Computed properties of MnAlSi (P4/nmm)

This crystal was modelled from MnAlGe (P4/nmm) by replacing Ge by Si.

VASP relaxed the cell in PBEsol, with PBE PAW potentials (Al, Si, Mn_pv), a 500 eV cutoff, Gaussian smearing of 0.1 eV. That geometry also served for rSCAN (GPAW). A copy was also relaxed with the machine-learned potential SevenNet-0.

Computing times, on virtual CPUs of a shared Intel Xeon server
Method | k-points | One run
PBEsol (VASP) | 10×10×7 | not given
rSCAN (GPAW) | 10×10×7 | 3 min on 6 CPUs
SevenNet-0 | n/a | under 1 s on 1 CPU
One run is the wall time to compute the 6-atom cell from scratch, at fixed geometry with those k-points, plus any analysis of its bands, orbitals and charges, which differs between methods.

The formation energy's elemental references include antiferromagnetic fcc Mn. The density of states is a broadened average over interpolated bands, and can be 20% or more from the value at the Fermi level itself. Bulk MnAlSi (MnAlSi) was computed with parallel spins. At its relaxed geometry under PBEsol, the lower of two antiparallel starts ends within 15 meV per magnetic atom, so the true order is left open.

Tetragonal, P4/nmm (No. 129, origin choice 1), with a = 3.788 Å, c = 5.708 Å
Al 2c (1/2, 0, 0.306)
Mn 2a (0, 0, 0)
Si 2c (0, 1/2, 0.257)

At 0 K, SevenNet-0 finds no imaginary vibration in a supercell of 48 atoms.

Formation energy (eV/atom): PBEsol gives −0.356, SevenNet-0 gives −0.376
Spin moment per atom (μB): PBEsol gives 0.53, rSCAN gives 0.61
Volume per atom (Å³): PBEsol gives 13.65, SevenNet-0 gives 13.90
Bulk modulus (GPa): SevenNet-0 gives 133
Density of states within 0.4 eV of E_F (states/eV per atom): PBEsol gives 0.54, rSCAN gives 0.36

It has no band gap in PBEsol, and the states at the Fermi level are mainly Mn d.